Relaxed structures from a DFT study of S on Se's site in CdSe (P63mc)

They can include metastable forms and reference structures, such as a clean host or a free molecule. Learned potentials proposed many of the starting structures, and made any amorphous part.

A periodic cell (Cd24SSe23), relaxed in r2SCAN+rVV10:
48
Lattice="8.6326 0 -7.0431 -4.3163 7.476 -7.0431 4.3163 7.476 7.0431" pbc="T T T"
Cd 6.41 8.754 -10.593
Se 4.312 4.979 -7.921
Se 2.159 8.721 -7.949
Se 6.457 8.723 -7.938
Cd 8.633 2.491 -6.953
Cd 2.154 6.231 -7.048
Cd 6.47 6.232 -7.048
Cd 0.004 9.963 -7.05
Cd 4.299 9.955 -7.025
Cd 8.618 9.96 -7.045
Cd 6.467 13.694 -7.049
Se 4.337 2.489 -4.389
S 8.641 2.493 -4.395
Se -2.16 6.241 -4.388
Se 2.152 6.232 -4.399
Se 6.494 6.21 -4.399
Se -0.021 9.963 -4.401
Se 4.317 9.967 -4.381
Se 8.638 9.959 -4.396
Se 6.485 13.726 -4.402
Cd 6.552 1.29 -3.563
Cd 2.169 1.251 -3.505
Cd 8.639 4.902 -3.544
Cd -0.002 4.984 -3.506
Cd 4.317 4.989 -3.528
Cd 2.146 8.726 -3.518
Cd 6.481 8.708 -3.521
Cd 10.797 8.713 -3.502
Cd 0.007 12.458 -3.526
Cd 4.327 12.471 -3.521
Cd 8.633 12.457 -3.526
Se 2.143 1.249 -0.856
Se -0.002 4.967 -0.855
Se 4.313 4.983 -0.878
Se 8.63 4.965 -0.891
Se 2.149 8.716 -0.871
Se 6.472 8.716 -0.874
Se 10.805 8.725 -0.851
Se 0 12.454 -0.878
Se 4.313 12.454 -0.874
Cd 2.155 6.225 0.011
Cd 6.477 6.221 -0.005
Cd 4.309 9.961 0.005
Cd 8.629 9.963 0.006
Cd 2.156 13.701 0.006
Se 6.479 6.235 2.645
Se 2.149 6.215 2.658
Se 4.319 9.965 2.653

A periodic cell (Cd24SSe23, charge +2), relaxed in r2SCAN+rVV10:
48
Lattice="8.6326 0 -7.0431 -4.3163 7.476 -7.0431 4.3163 7.476 7.0431" pbc="T T T"
Cd 4.273 5.017 -10.551
Cd 1.708 8.448 -10.4
Se 6.473 8.772 -7.966
Se 4.287 4.967 -7.928
Se 2.226 8.701 -7.91
Cd 6.419 6.276 -7.14
Cd 2.137 6.197 -7.047
Cd 0.06 9.94 -7.039
Cd 4.359 9.958 -7
S 9.404 3.242 -4.549
Se 6.325 6.345 -4.49
Se 6.428 13.652 -4.462
Se 4.276 2.518 -4.407
Se 2.177 6.197 -4.419
Se -2.278 6.357 -4.422
Se 0.26 9.819 -4.42
Se 4.316 9.982 -4.374
Se 8.625 9.978 -4.387
Cd -0.074 5.093 -3.699
Cd 2.109 1.311 -3.458
Cd 4.297 4.982 -3.487
Cd -1.976 8.821 -3.544
Cd 6.46 8.787 -3.467
Cd 0.093 12.233 -3.481
Cd 4.231 12.46 -3.529
Cd 2.324 8.589 -3.371
Cd 8.188 5.209 -3.207
Cd 10.816 9.337 -3.204
Se -0.128 5.01 -1.049
Se 4.35 4.947 -0.867
Se -0.015 12.42 -0.874
Se 4.281 12.469 -0.886
Se 2.195 1.254 -0.839
Se 6.484 8.717 -0.849
Se 8.563 5.015 -0.703
Se 2.169 8.616 -0.742
Se 10.895 8.786 -0.681
Cd 2.083 6.06 -0.172
Cd 10.807 6.22 -0.068
Cd 4.313 9.973 -0.056
Cd 0.148 2.642 0.007
Cd 0.015 9.932 0.002
Cd 8.621 9.973 -0.002
Cd 2.123 13.699 -0.014
Cd 6.382 6.284 0.122
Se 1.92 5.224 2.464
Se 4.326 10.018 2.598
Se 6.369 6.288 2.736

A periodic cell (Cd48SSe47), relaxed in r2SCAN+rVV10:
96
Lattice="0 0 14.0861 12.9489 7.476 0 0 14.9521 0" pbc="T T T"
Cd 4.313 2.494 0.001
Cd 2.157 6.226 0.013
Cd 6.477 6.231 0.004
Cd 0.001 9.966 0.005
Cd 4.318 9.968 0.006
Cd 8.638 9.969 0.01
Cd 2.158 13.708 0.011
Cd 6.474 13.707 0.005
Cd 10.791 13.704 0.003
Cd 8.633 17.444 0.004
Cd 10.795 21.181 0.001
Cd 0.002 2.495 0.093
Se 4.296 2.491 2.646
Se 10.803 6.253 2.645
Se 10.812 13.689 2.647
S 0.01 2.496 2.651
Se 2.151 6.218 2.661
Se 6.479 6.231 2.651
Se 0.001 9.967 2.652
Se 4.319 9.968 2.654
Se 8.655 9.968 2.657
Se 2.158 13.721 2.658
Se 6.478 13.709 2.652
Se 8.635 17.445 2.652
Cd 2.095 1.282 3.497
Cd 0.008 4.906 3.502
Cd 4.319 4.982 3.526
Cd 8.647 4.991 3.518
Cd 2.16 8.717 3.525
Cd 6.486 8.726 3.523
Cd 10.87 8.77 3.483
Cd 0.001 12.464 3.523
Cd 4.316 12.463 3.525
Cd 8.641 12.463 3.524
Cd 6.466 16.205 3.519
Cd 10.793 16.187 3.52
Se 10.793 8.725 6.141
Se 2.142 1.25 6.151
Se -0.001 4.969 6.155
Se 4.314 4.981 6.172
Se 8.635 4.986 6.166
Se 2.158 8.718 6.172
Se 6.477 8.722 6.17
Se -0.001 12.462 6.17
Se 4.314 12.462 6.172
Se 8.635 12.459 6.17
Se 6.47 16.2 6.167
Se 10.791 16.194 6.167
Cd 4.304 2.486 7.042
Cd 2.151 6.223 7.044
Cd 6.475 6.229 7.044
Cd 10.791 6.238 7.041
Cd -0.001 9.968 7.044
Cd 4.317 9.967 7.046
Cd 8.64 9.965 7.043
Cd 2.156 13.713 7.044
Cd 6.475 13.707 7.044
Cd 10.798 13.701 7.044
Cd 8.632 17.444 7.041
Cd 12.934 9.959 7.064
Se 4.311 2.49 9.691
Se 2.154 6.227 9.693
Se 6.474 6.229 9.691
Se 10.791 6.234 9.69
Se 0.001 9.968 9.692
Se 4.316 9.967 9.693
Se 8.636 9.965 9.692
Se 12.946 9.966 9.71
Se 2.158 13.71 9.692
Se 6.475 13.706 9.692
Se 10.794 13.703 9.692
Se 8.632 17.444 9.689
Cd 2.157 1.245 10.584
Cd -0.001 4.983 10.585
Cd 4.315 4.983 10.567
Cd 8.634 4.984 10.566
Cd 2.158 8.72 10.57
Cd 6.476 8.722 10.569
Cd 10.789 8.72 10.588
Cd 0 12.461 10.566
Cd 4.316 12.461 10.569
Cd 8.634 12.458 10.567
Cd 6.473 16.199 10.566
Cd 10.791 16.197 10.567
Se 2.144 1.252 13.234
Se 0 4.97 13.234
Se 4.316 4.987 13.215
Se 8.635 4.984 13.213
Se 2.16 8.718 13.217
Se 6.479 8.724 13.217
Se 10.807 8.729 13.239
Se 0.004 12.458 13.214
Se 4.315 12.461 13.217
Se 8.632 12.459 13.214
Se 6.473 16.199 13.214
Se 10.791 16.197 13.214

A periodic cell (Cd24SSe23, charge +2), relaxed in DD-RSH-CAM:
48
Lattice="8.6326 0 -7.0431 -4.3163 7.476 -7.0431 4.3163 7.476 7.0431" pbc="T T T"
Cd 4.273 5.02 -10.557
Cd 1.723 8.453 -10.409
Se 6.476 8.769 -7.964
Se 4.288 4.963 -7.934
Se 2.224 8.698 -7.917
Cd 6.421 6.271 -7.139
Cd 4.305 2.497 -7.038
Cd 2.14 6.197 -7.048
Cd 0.065 9.938 -7.04
Cd 4.356 9.957 -7.001
S 9.419 3.253 -4.56
Se 6.326 6.34 -4.48
Se 6.424 13.653 -4.457
Se 4.279 2.514 -4.399
Se 2.167 6.201 -4.418
Se -2.273 6.357 -4.426
Se 0.24 9.833 -4.422
Se 4.316 9.983 -4.371
Se 8.635 9.978 -4.38
Cd -0.075 5.092 -3.691
Cd 2.106 1.316 -3.453
Cd 4.286 4.982 -3.489
Cd -1.976 8.819 -3.543
Cd 6.463 8.791 -3.469
Cd 0.096 12.238 -3.481
Cd 4.227 12.462 -3.526
Cd 2.31 8.599 -3.383
Cd 8.19 5.197 -3.21
Cd 10.823 9.32 -3.209
Se -0.123 5.008 -1.043
Se 4.346 4.945 -0.866
Se -0.014 12.416 -0.874
Se 4.28 12.47 -0.881
Se 2.196 1.263 -0.835
Se 2.173 8.612 -0.751
Se 6.484 8.718 -0.848
Se 8.558 5.019 -0.707
Se 10.893 8.786 -0.689
Cd 2.084 6.06 -0.171
Cd 10.809 6.219 -0.065
Cd 0.144 2.641 -0.003
Cd 0.021 9.926 0.005
Cd 4.312 9.974 -0.049
Cd 2.121 13.706 -0.019
Cd 6.377 6.284 0.128
Se 1.921 5.205 2.456
Se 4.324 10.021 2.606
Se 6.368 6.292 2.741

A periodic cell (Cd24SSe23), relaxed in HSE06:
48
Lattice="8.6326 0 -7.0431 -4.3163 7.476 -7.0431 4.3163 7.476 7.0431" pbc="T T T"
Cd 6.41 8.754 -10.593
Se 4.312 4.979 -7.921
Se 2.159 8.721 -7.949
Se 6.457 8.723 -7.938
Cd 8.633 2.491 -6.953
Cd 2.154 6.231 -7.048
Cd 6.47 6.232 -7.048
Cd 0.004 9.963 -7.05
Cd 4.299 9.955 -7.025
Cd 8.618 9.96 -7.045
Cd 6.467 13.694 -7.049
Se 4.337 2.489 -4.389
S 8.641 2.493 -4.395
Se -2.16 6.241 -4.388
Se 2.152 6.232 -4.399
Se 6.494 6.21 -4.399
Se -0.021 9.963 -4.401
Se 4.317 9.967 -4.381
Se 8.638 9.959 -4.396
Se 6.485 13.726 -4.402
Cd 6.552 1.29 -3.563
Cd 2.169 1.251 -3.505
Cd 8.639 4.902 -3.544
Cd -0.002 4.984 -3.506
Cd 4.317 4.989 -3.528
Cd 2.146 8.726 -3.518
Cd 6.481 8.708 -3.521
Cd 10.797 8.713 -3.502
Cd 0.007 12.458 -3.526
Cd 4.327 12.471 -3.521
Cd 8.633 12.457 -3.526
Se 2.143 1.249 -0.856
Se -0.002 4.967 -0.855
Se 4.313 4.983 -0.878
Se 8.63 4.965 -0.891
Se 2.149 8.716 -0.871
Se 6.472 8.716 -0.874
Se 10.805 8.725 -0.851
Se 0 12.454 -0.878
Se 4.313 12.454 -0.874
Cd 2.155 6.225 0.011
Cd 6.477 6.221 -0.005
Cd 4.309 9.961 0.005
Cd 8.629 9.963 0.006
Cd 2.156 13.701 0.006
Se 6.479 6.235 2.645
Se 2.149 6.215 2.658
Se 4.319 9.965 2.653

A periodic cell (Cd24SSe23, charge +2), relaxed in HSE06:
48
Lattice="8.6326 0 -7.0431 -4.3163 7.476 -7.0431 4.3163 7.476 7.0431" pbc="T T T"
Cd 4.276 5.019 -10.556
Cd 1.712 8.45 -10.405
Se 6.476 8.768 -7.964
Se 4.288 4.965 -7.933
Se 2.22 8.697 -7.915
Cd 6.422 6.27 -7.138
Cd 4.305 2.498 -7.04
Cd 2.139 6.196 -7.048
Cd 0.061 9.939 -7.041
Cd 4.355 9.957 -7.003
S 9.419 3.25 -4.561
Se 6.325 6.341 -4.48
Se 6.427 13.653 -4.456
Se 4.277 2.515 -4.401
Se 2.168 6.2 -4.418
Se -2.27 6.356 -4.426
Se 0.24 9.834 -4.424
Se 4.315 9.983 -4.372
Se 8.632 9.98 -4.381
Cd -0.075 5.093 -3.689
Cd 2.109 1.312 -3.454
Cd 4.287 4.982 -3.487
Cd -1.975 8.817 -3.543
Cd 6.463 8.789 -3.468
Cd 0.096 12.237 -3.479
Cd 4.23 12.463 -3.525
Cd 2.308 8.598 -3.382
Cd 8.189 5.199 -3.211
Cd 10.822 9.329 -3.21
Se -0.121 5.009 -1.04
Se 4.345 4.945 -0.866
Se -0.013 12.417 -0.872
Se 4.28 12.468 -0.88
Se 2.196 1.261 -0.837
Se 2.174 8.613 -0.753
Se 6.483 8.719 -0.848
Se 8.557 5.02 -0.709
Se 10.893 8.789 -0.691
Cd 2.084 6.06 -0.171
Cd 10.808 6.221 -0.065
Cd 0.145 2.64 -0.003
Cd 0.021 9.927 0.003
Cd 4.312 9.973 -0.047
Cd 2.122 13.705 -0.018
Cd 6.376 6.284 0.126
Se 1.925 5.208 2.457
Se 4.328 10.023 2.609
Se 6.371 6.289 2.738

A periodic cell (Cd24SSe23, charge +2), relaxed in DD-RSH-CAM:
48
Lattice="8.6326 0 -7.0431 -4.3163 7.476 -7.0431 4.3163 7.476 7.0431" pbc="T T T"
Cd 4.291 5 -10.566
Cd 1.699 8.468 -10.409
Se 6.457 8.769 -7.981
Se 4.304 4.965 -7.94
Se 2.211 8.682 -7.913
Cd 2.144 6.165 -7.06
Cd 6.439 6.279 -7.146
Cd 4.275 2.511 -7.031
Cd 4.329 9.94 -6.987
Cd 0.078 9.975 -7.045
S 9.418 3.269 -4.57
Se 6.359 6.349 -4.485
Se 4.263 2.539 -4.395
Se 2.158 6.19 -4.431
Se -2.275 6.363 -4.432
Se 0.26 9.838 -4.427
Se 4.322 9.983 -4.364
Se 8.626 9.964 -4.386
Se 6.449 13.665 -4.448
Cd -0.091 5.086 -3.701
Cd -1.969 8.827 -3.566
Cd 2.102 1.301 -3.458
Cd 4.304 5.026 -3.506
Cd 0.103 12.245 -3.47
Cd 4.261 12.468 -3.533
Cd 2.32 8.58 -3.395
Cd 6.46 8.792 -3.446
Cd 8.198 5.204 -3.175
Cd 10.809 9.329 -3.191
Se -0.125 5.001 -1.054
Se 4.318 4.97 -0.88
Se -0.014 12.401 -0.864
Se 4.271 12.465 -0.886
Se 2.213 1.265 -0.839
Se 2.184 8.632 -0.762
Se 6.484 8.692 -0.833
Se 8.562 5.007 -0.679
Se 10.876 8.785 -0.672
Cd 2.053 6.096 -0.166
Cd 10.821 6.216 -0.051
Cd 0.148 2.627 -0.024
Cd 0.007 9.895 -0.002
Cd 4.339 9.977 -0.042
Cd 2.109 13.717 -0.024
Cd 6.363 6.251 0.142
Se 1.915 5.197 2.454
Se 4.318 10.01 2.611
Se 6.383 6.28 2.748

A periodic cell (Cd24SSe23), relaxed in DD-RSH-CAM:
48
Lattice="8.6326 0 -7.0431 -4.3163 7.476 -7.0431 4.3163 7.476 7.0431" pbc="T T T"
Cd 6.44 8.777 -10.583
Se 4.324 4.984 -7.919
Se 2.159 8.697 -7.946
Se 6.437 8.728 -7.931
Cd 0.031 9.975 -7.052
Cd 8.629 2.458 -6.97
Cd 2.148 6.189 -7.05
Cd 6.493 6.245 -7.047
Cd 8.618 9.918 -7.046
Cd 4.273 9.976 -7.028
Cd 6.491 13.71 -7.049
Se 4.354 2.505 -4.383
S 8.662 2.498 -4.4
Se 2.136 6.223 -4.399
Se 6.499 6.211 -4.4
Se -2.161 6.259 -4.39
Se 8.621 9.948 -4.396
Se 0.007 9.957 -4.402
Se 4.317 9.993 -4.385
Se 6.507 13.721 -4.397
Cd 6.561 1.279 -3.564
Cd 2.204 1.232 -3.512
Cd 8.662 4.913 -3.547
Cd -0.032 4.969 -3.507
Cd 4.315 5.023 -3.525
Cd 2.183 8.707 -3.518
Cd 6.449 8.697 -3.519
Cd 10.799 8.753 -3.503
Cd -0.024 12.441 -3.524
Cd 8.666 12.436 -3.525
Cd 4.327 12.51 -3.52
Se 2.157 1.256 -0.858
Se -0.011 4.948 -0.856
Se 4.285 4.988 -0.877
Se 8.641 4.974 -0.893
Se 2.166 8.722 -0.872
Se 6.463 8.691 -0.871
Se 10.776 8.735 -0.85
Se -0.009 12.427 -0.874
Se 4.286 12.462 -0.873
Cd 2.117 6.241 0.01
Cd 6.469 6.179 -0.005
Cd 4.336 9.976 0.006
Cd 8.589 9.978 0.011
Cd 2.116 13.717 0.005
Se 6.462 6.223 2.645
Se 2.149 6.241 2.658
Se 4.34 9.96 2.655
